Magnetic moments of HoFe2Ga3 (Cmcm)

The starting structure is that of CaNi2Ga3 (Cmcm), with Ca replaced by Ho, and Ni replaced by Fe.

Method
VASP relaxed the atoms and the lattice in PBE, with PBE PAW potentials (Fe_pv, Ga_d, Ho_3), a 520 eV cutoff, Gaussian smearing of 0.1 eV and 5×3×3 k-points along the computed cell's own vectors. The spins are collinear and spin–orbit coupling is left out, so no moment has an orbital part. An atom's moment is the part within a sphere round it, so the atoms' moments needn't add up to the cell's. In a test, such moments on V to Ni lay typically 0.2 to 0.4 μB from measured ordered moments. In a test, a search of spin orders like the one below ended with antiparallel spins for three in four known antiferromagnets, and with parallel ones for seven in eight ferromagnets.

Computing times, on virtual CPUs of a shared server
Method | k-points | Work | Runs | Total CPU time
PBE (VASP) | 5×3×3 | 1 cell of 24 atoms, relaxed | 7 | 5.4 h
A total includes any relaxation, mostly from another method's geometry, and further runs for band edges, spin states, other properties or references, whose cells and meshes can differ.

The 4f electrons of Ho are frozen in the core, as in Ho³⁺, so no computed moment includes theirs. By Hund's rules the free ion has 10 μB, from spin and orbit together, and a crystal's field can lower that. The PBE formation energy is against the pure elements, each relaxed by the same method, and has no fitted corrections. In a test on known compounds, such values lay typically 0.05 eV per atom from measured enthalpies, and over 0.18 in one case of ten. It doesn't show whether the crystal is stable against other compounds.

Results
Property | Method and value
Net spin moment of the 24-atom cell, without the 4f electrons of Ho | PBE gives 0.00 μB
Formation energy | PBE gives −0.333 eV/atom
Volume | PBE gives 16.25 Å³ per atom

In PBE the state given has antiparallel spins that cancel, and no gap or one of under 0.1 eV. Its spins started with sizes of 3 μB on Fe. The cell was doubled to hold this order. The crystal was first relaxed from a start with parallel spins, and two other patterns of signs were then tried at that geometry. The lower lay 12 meV per atom of Fe below the first state, so it was relaxed in its turn and is the one given. The first had parallel spins, with a net moment of 11.76 μB for this cell. An order that wasn't tried may lie lower. The relaxation kept the symmetry of the atoms and their starting spins. Any distortions of under 0.02 Å were then averaged out.

Structure
The crystal is orthorhombic (Cmcm). Its 24-atom cell in JSON:
{"lattice_angstrom": [[0.0, 0.0, 5.1965], [0.0, -8.0271, 0.0], [9.3469, 0.0, 0.0]], "species": ["Fe", "Fe", "Fe", "Fe", "Fe", "Fe", "Fe", "Fe", "Ga", "Ga", "Ga", "Ga", "Ga", "Ga", "Ga", "Ga", "Ga", "Ga", "Ga", "Ga", "Ho", "Ho", "Ho", "Ho"], "fractional": [[0.5, 0.0, 0.776], [0.0, 0.0, 0.776], [0.0, 0.0, 0.224], [0.5, 0.0, 0.224], [0.5, 0.5, 0.276], [0.0, 0.5, 0.276], [0.0, 0.5, 0.724], [0.5, 0.5, 0.724], [0.25, 0.7735, 0.6804], [0.25, 0.7735, 0.3196], [0.75, 0.2265, 0.3196], [0.25, 0.5303, 0.5], [0.75, 0.4697, 0.5], [0.75, 0.2265, 0.6804], [0.25, 0.2735, 0.1804], [0.25, 0.2735, 0.8196], [0.75, 0.7265, 0.8196], [0.25, 0.0303, 0.0], [0.75, 0.9697, 0.0], [0.75, 0.7265, 0.1804], [0.75, 0.8502, 0.5], [0.25, 0.1498, 0.5], [0.75, 0.3502, 0.0], [0.25, 0.6498, 0.0]]}

Spin moments in μB, without the 4f electrons of Ho, in the same order of atoms:
PBE: 1.60 1.60 −1.60 −1.60 −1.60 −1.60 1.60 1.60 −0.05 0.05 0.05 0.00 0.00 −0.05 0.05 −0.05 −0.05 0.00 0.00 0.05 0.00 0.00 0.00 0.00